Computed properties of Cs2TlBr3 (Immm)

This crystal was modelled from K2TlBr3 (Immm) by replacing K by Cs.

The geometry is from PBEsol (VASP, 450 eV cutoff) under symmetry constraints. Single-point runs followed with the hybrid HSE06 (VASP). Values from the machine-learned potential PET-OMat-S follow a separate relaxation.

Computing times, on virtual CPUs of a shared AMD EPYC server
Method | k-points | One run
PBEsol (VASP) | 6×6×6 | 2.4 min on 1 CPU
r2SCAN (VASP) | 6×6×6 | 2.6 min on 2 CPUs
mBEEF (VASP) | 6×6×6 | 2.7 min on 2 CPUs
RS-DDH (VASP) | 3×3×3 | 1.8 min on 8 CPUs
HSE06 (VASP) | 3×3×3 | 91 s on 8 CPUs
HSE06+BSE (VASP) | 5×5×5 | 29 min on 16 CPUs
PET-OMat-S | n/a | under 1 s on 1 CPU
One run is the wall time to compute the 6-atom cell from scratch, at fixed geometry with those k-points, plus any analysis of its bands, orbitals and charges, which differs between methods. One run of RS-DDH (VASP) leaves out the run for its permittivity. The time of a method with +BSE in its name includes its semilocal bands and screening, but not the run whose gap it borrows.

Spin-orbit coupling is left out of the properties listed below, though the crystal holds Tl. The formation energy's elemental references include the Br2 molecule.

The crystal is orthorhombic (Immm). Its primitive cell in JSON:
{"lattice_angstrom": [[-4.916, 0.0, 0.0], [0.0, 6.9945, 0.0], [2.458, -3.4973, -7.4111]], "species": ["Cs", "Cs", "Br", "Br", "Br", "Tl"], "fractional": [[0.6691, 0.6691, 0.3382], [0.3309, 0.3309, 0.6618], [0.0, 0.5, 0.0], [0.3489, 0.8489, 0.6978], [0.6511, 0.1511, 0.3022], [0.0, 0.0, 0.0]]}

Cs has 6 Br at 3.51 to 3.63 Å; Tl has 6 Br at 3.33 to 3.50 Å.

Property | PBEsol | HSE06 | PET-OMat-S
Band gap (eV) | 3.58 | 4.56 | n/a
Formation energy (eV/atom) | −1.554 | n/a | −1.603
Volume per atom (Å³) | 42.47 | n/a | 46.34
Bulk modulus (GPa) | 15 | n/a | 12
Long-wavelength refractive index | 1.81 | n/a | n/a
Shear modulus (GPa) | 6 | n/a | 6

In PBEsol the gap is indirect; the valence edge is mainly Br p and Tl s; the conduction edge is mainly Tl p. Excitons were added by the Bethe-Salpeter equation (HSE06+BSE, in VASP), on PBEsol bands moved rigidly to the gap of HSE06. In tests, such excitons' binding energies lay up to 35% above those of published calculations. The ions are held still. In a polar crystal their screening weakens the real binding, at times severalfold if it is well under 1 eV. The equation's k-mesh and limited bands can put its refractive index 5% off, or 10% near the absorption edge. HSE06's gap is often 1 to 3 eV too narrow in a wide-gap crystal, and about 1 eV in a thin film, which puts the excitons too low by as much, and an index up to 15% too high. In HSE06+BSE, the lowest direct exciton's binding energy is 1.04 eV, the lowest bright exciton's energy is 3.62 eV and the mean refractive index at 589 nm is 2.07. The binding energy counts from the smallest direct gap, and that exciton is bright.

At 0 K, PBEsol finds it unstable, with imaginary vibration at the zone centre (down to 33i cm⁻¹), though local-orbital vdW-DF2 in the program SIESTA finds no imaginary vibration at the zone centre.